Cubic Ti4Mn4VFe3Al4 from first principles

Ti4Mn4VFe3Al4 was built from TiMnFeAl (F-43m) by replacing 25% of the Fe by V in an ordered pattern.

How was it computed?
We optimised the atoms and lattice with plane-wave r2SCAN in VASP, keeping the symmetry. We then ran MS2 (VASP) on the result. For comparison we relaxed it with the machine-learned potential MACE-MPA-0.

Computing times, on virtual CPUs of a shared AMD EPYC server
Method | k-points | One run
r2SCAN (VASP) | 6×6×6 | not given
MS2 (VASP) | 6×6×6 | not given
MACE-MPA-0 | n/a | under 1 s on 1 CPU
PBEsol+DMFT (w2dynamics) | 6×6×6 | 15 min on 16 CPUs
One run is the wall time to compute the 16-atom cell from scratch, at fixed geometry with those k-points, plus any analysis of its bands, orbitals and charges, which differs between methods. DMFT's k-points and times are for primitive cells, which can have fewer atoms, and one run covers its bands and all the iterations of its loop.

r2SCAN tends to overstate a metal's moments. The formation energy's elemental references include antiferromagnetic fcc Mn. The spins were started parallel, and another order may lie lower.

What does the calculation predict?
Formation energy (eV/atom): MACE-MPA-0 gives −0.333
Spin moment per atom (μB): MS2 gives 0.69
Volume per atom (Å³): MACE-MPA-0 gives 13.04
Bulk modulus (GPa): MACE-MPA-0 gives 135

Dynamical mean-field theory (PBEsol+DMFT in w2dynamics; U = 6.6 eV and J = 0.82 eV on Fe d; U = 6 eV and J = 0.76 eV on Mn d; U = 3.7 eV and J = 0.57 eV on Ti d; U = 4.9 eV and J = 0.64 eV on V d) describes the paramagnet at 600 K. Such results depend on U and J. The paramagnet is a metal whose carriers scatter strongly off the large moments of Mn, so no mass enhancement is given. It has unscreened d moments of up to 2.2 μB.

What is known of its stability?
At 0 K, MACE-MPA-0 finds no imaginary vibration at the zone centre.

Where are the atoms?
The crystal is cubic (P-43m). Its primitive cell in POSCAR format:
Ti4Mn4VFe3Al4
1.0
0 0 6.0747
6.0747 0 0
0 6.0747 0
Al Ti Mn V Fe
4 4 4 1 3
Direct
0.501 0.501 0.501
0.501 0.999 0.999
0.999 0.501 0.999
0.999 0.999 0.501
0.996 0.996 0.996
0.996 0.504 0.504
0.504 0.996 0.504
0.504 0.504 0.996
0.75 0.75 0.75
0.75 0.25 0.25
0.25 0.75 0.25
0.25 0.25 0.75
0.25 0.25 0.25
0.25 0.75 0.75
0.75 0.25 0.75
0.75 0.75 0.25